Relaxed structures: RuSi

In strained RuSi, one Si atom in 16 was replaced by Al or Ga. All runs used one cell of 32 atoms, in which the atoms and the lattice normal to the strained plane relaxed.

RuSi (P212121), under +1.5% of biaxial strain in the (001) plane, relaxed in PBEsol:
{"group": "P2_12_12_1", "cell": {"a": 4.618, "b": 4.76, "c": 4.76}, "sites": [["Ru", "4a", 0.1309, 0.1271, 0.6318], ["Si", "4a", 0.1584, 0.3367, 0.1649]]}

Al substituting for Si in RuSi (P212121), under +1.5% of biaxial strain in the (001) plane, 1 in 16, relaxed in PBEsol:
32
Lattice="4.7691 4.7519 -4.6239 -4.7507 -4.768 -4.6216 -4.7691 4.768 4.6402" pbc="T T T"
Ru 0.613 1.748 -7.532
Ru -1.767 0.652 -6.318
Si -3.967 0.764 -5.345
Ru -3.027 -1.759 -5.212
Ru -2.969 3.016 -5.222
Ru 1.778 2.986 -5.222
Ru -0.604 -0.62 -3.967
Ru -5.356 4.124 -4.014
Ru -0.584 4.138 -4.008
Si -1.604 1.593 -3.88
Si -3.152 -0.78 -3.039
Ru -4.095 1.698 -2.961
Si -3.165 3.964 -3.025
Si 1.64 3.968 -3.027
Ru 0.601 1.757 -2.911
Ru 0.608 6.513 -2.898
Ru -6.524 0.62 -1.696
Ru -1.77 0.62 -1.685
Ru -1.777 5.387 -1.707
Si -5.528 -1.603 -1.562
Al -5.51 3.125 -1.57
Si -0.772 3.164 -1.574
Si -8.737 0.777 -0.716
Si -3.993 0.794 -0.74
Si -4.001 5.51 -0.72
Ru -2.98 3.005 -0.6
Ru -0.626 4.133 0.61
Si -6.361 1.623 0.727
Si -1.607 1.598 0.74
Si -1.587 6.374 0.757
Si -3.158 3.986 1.587
Si -5.551 3.155 3.062

Ga substituting for Si in RuSi (P212121), under +1.5% of biaxial strain in the (001) plane, 1 in 16, relaxed in PBEsol:
32
Lattice="4.77 4.7507 -4.628 -4.7498 -4.7692 -4.6263 -4.77 4.7692 4.6467" pbc="T T T"
Ru 0.617 1.745 -7.533
Ru -1.772 0.654 -6.322
Si -3.965 -3.988 -5.363
Si 0.775 0.755 -5.356
Si -3.968 0.762 -5.345
Ru -3.028 -1.76 -5.21
Ru -2.969 3.012 -5.232
Ru 1.784 2.991 -5.224
Ru -0.604 -0.614 -3.97
Ru -5.347 4.128 -4.022
Ru -0.591 4.138 -4.015
Si -1.606 1.595 -3.883
Si -3.151 -0.777 -3.041
Ru -4.092 1.694 -2.964
Si -3.155 3.962 -3.035
Si 1.627 3.978 -3.033
Ru 0.604 1.762 -2.914
Ru 0.603 6.512 -2.901
Ru -6.531 0.612 -1.704
Ru -1.761 0.619 -1.687
Ru -1.778 5.381 -1.7
Si -5.53 -1.605 -1.566
Ga -5.512 3.128 -1.57
Si -0.771 3.16 -1.572
Si -3.984 0.784 -0.741
Ru -2.974 2.996 -0.594
Ru -0.626 4.126 0.611
Si -6.372 1.616 0.74
Si -1.604 1.596 0.745
Si -1.588 6.365 0.753
Si -3.162 3.985 1.586
Si -5.547 3.158 3.067
